Computed properties of In2Se2TeS (Cm)

This crystal was built from BSeS (P-1) by replacing B by In, then making a 1 + 1 superlattice of S and Te (001) planes (on the ordered crystal's own axes).

The geometry is from r2SCAN (our DFT code, 500 eV cutoff) under symmetry constraints. Single-point runs followed with the hybrid HSE06 (VASP) and RPA@r2SCAN (VASP). Values from PBEsol (our DFT code) follow a separate relaxation.

Computing times, on virtual CPUs of a shared AMD EPYC server
Method | k-points | One run
r2SCAN (our DFT code) | 7×5×7 | 2 min on 1 CPU
r2SCAN (VASP) | 7×5×7 | not given
PBEsol (our DFT code) | 7×5×7 | 79 s on 1 CPU
LAK (VASP) | 7×5×7 | not given
sX-LDA (VASP) | 4×3×4 | not given
HSE06 (VASP) | 4×3×4 | not given
RPA@r2SCAN (VASP) | n/a | not given
One run is the wall time to compute the 6-atom cell from scratch, at fixed geometry with those k-points, plus any analysis of its bands, orbitals and charges, which differs between methods. The RPA's time for a cell covers about twenty starts of its program, on the primitive cell and several k-meshes, which count as one run.

Spin-orbit coupling is left out of the properties listed below, though the crystal holds Te. The formation energy's elemental references include the S8 molecule. The RPA's numerical error is about 5 meV per atom in a crystal with a clear gap and 15 in one without, or at times three times that, so it doesn't resolve smaller differences.

{"space_group": "Cm (No. 8)", "abc_angstrom": [14.3, 3.959, 6.017], "angles": [90, 100.59, 90], "sites": [["In", "2a", 0.8171, 0, 0.802], ["In", "2a", 0.1729, 0, 0.156], ["Te", "2a", 0.8195, 0, 0.3014], ["S", "2a", 0.1929, 0, 0.7445], ["Se", "2a", 0.457, 0, 0.8092], ["Se", "2a", 0.5407, 0, 0.1868]]}

At 0 K, the machine-learned potential PET-MAD-S 1.6 finds no imaginary vibration in a supercell of 24 atoms.

Property | Method and value
Band gap (eV) | r2SCAN gives 0.44, HSE06 gives 0.81, PBEsol gives 0.00
Formation energy (eV/atom) | r2SCAN gives −0.457, PBEsol gives −0.313, RPA@r2SCAN gives −0.447
Volume per atom (Å³) | r2SCAN gives 27.90, PBEsol gives 26.24
Harmonic-mean electron mass (m_e) | r2SCAN gives 0.489

In r2SCAN the gap is indirect; the valence edge is mainly Te p and Se p. The cohesive energies that follow leave out zero-point motion and spin-orbit coupling. Auxiliary-field quantum Monte Carlo (AFQMC, in our DFT code with VASP) gives a cohesive energy of 3.05 ± 0.11 eV/atom at the r2SCAN geometry, while PBEsol gives 3.25, r2SCAN gives 2.97, Hartree-Fock gives 1.40 and the RPA on Hartree-Fock's orbitals gives 2.61.